Crystal record: Na2CrO3 (Fddd)

The starting structure is that of Na2BiO3 (Fdd2), with Bi replaced by Cr.

VASP relaxed the atoms and the lattice in PBE+U, with PBE PAW potentials (O, Na_pv, Cr_pv), a 520 eV cutoff, Gaussian smearing of 0.05 eV, U = 3.7 eV on Cr d and 4×4×4 k-points along the computed cell's own vectors. r2SCAN was run once at that geometry, with no U, from the same starting spins. Its potential for Cr has the 3p shell in the core. The spins are collinear and spin–orbit coupling is left out, so no moment has an orbital part. An atom's moment is the part within a sphere round it, so the atoms' moments needn't add up to the cell's. In a test, such moments on V to Ni lay typically 0.2 to 0.4 μB from measured ordered moments. In a test, a search of spin orders like the one below ended with antiparallel spins for three in four known antiferromagnets, and with parallel ones for seven in eight ferromagnets.

Computing times, on virtual CPUs of a shared server
Method | k-points | Work | Runs | Total CPU time
PBE+U (VASP) | 4×4×4 | 1 cell of 24 atoms, relaxed | 6 | 2.4 h
r2SCAN (VASP) | 4×4×4 | 1 cell of 24 atoms, fixed geometry | 1 | 50 min
A total includes any relaxation, mostly from another method's geometry, and further runs for band edges, spin states, other properties or references, whose cells and meshes can differ.

The PBE+U formation energy is against the pure elements, each relaxed by the same method but with no U on Cr. It includes the fitted corrections of Wang et al. (2021) that the Materials Project uses: −0.687 eV for each O and −1.999 eV for each Cr. In a test on known compounds, such values lay typically 0.05 eV per atom from measured enthalpies, and over 0.18 in one case of ten. It doesn't show whether the crystal is stable against other compounds.

The crystal is orthorhombic (Fddd). Its 24-atom cell in extended XYZ format, in Å:
24
Lattice="3.2085 4.4823 0 -3.2085 4.4823 0 3.2085 0 9.069" pbc="T T T"
O 0.164 2.066 1.769
O -0.164 6.899 1.769
O -1.768 4.658 2.825
O 1.768 4.307 2.825
O 0.362 2.241 4.565
O 2.847 2.241 4.565
O 1.44 4.307 6.304
O 4.977 4.658 6.304
O 3.372 6.899 7.36
O 3.045 2.066 7.36
O -1.966 4.482 0.03
O 1.966 4.482 0.03
Na 1.604 6.724 0.152
Na 0 4.482 1.424
Na 1.604 6.724 3.17
Na 0 4.482 4.442
Na 3.208 4.482 4.687
Na 1.604 6.724 5.959
Na 3.208 4.482 7.705
Na 1.604 6.724 8.977
Cr 3.208 4.482 1.609
Cr 1.604 2.241 2.985
Cr 1.604 2.241 6.144
Cr 0 4.482 7.52

Spin moments in μB, in the same order of atoms:
PBE+U: −0.08 −0.08 −0.08 −0.08 0.00 0.00 0.08 0.08 0.08 0.08 0.00 0.00 0.00 0.00 0.00 0.00 0.00 0.00 0.00 0.00 2.19 2.19 −2.19 −2.19
r2SCAN: −0.07 −0.07 −0.07 −0.07 0.00 0.00 0.07 0.07 0.07 0.07 0.00 0.00 0.00 0.00 0.00 0.00 0.00 0.00 0.00 0.00 2.12 2.12 −2.12 −2.12

Property | Method and value
Net spin moment of the 24-atom cell | PBE+U gives 0.00 μB, r2SCAN gives 0.00 μB
Formation energy | PBE+U gives −1.987 eV/atom
Volume | PBE+U gives 10.87 Å³ per atom

In PBE+U the state given has antiparallel spins that cancel, and a gap at the computed k-points. Its spins started with sizes of 4 μB on Cr. The crystal was first relaxed from a start with parallel spins, and two other patterns of signs were then tried at that geometry. The lower lay 4 meV per atom of Cr below the first state, so it was relaxed in its turn and is the one given. The first had parallel spins, with a net moment of 8.00 μB for this cell. So small a difference leaves the true order open. The relaxation kept the symmetry of the atoms and their starting spins. Any distortions of under 0.02 Å were then averaged out. The crystal started in the space group Fdd2 and ended in Fddd. That change may belong to this one state at 0 K, and need not be seen in a sample.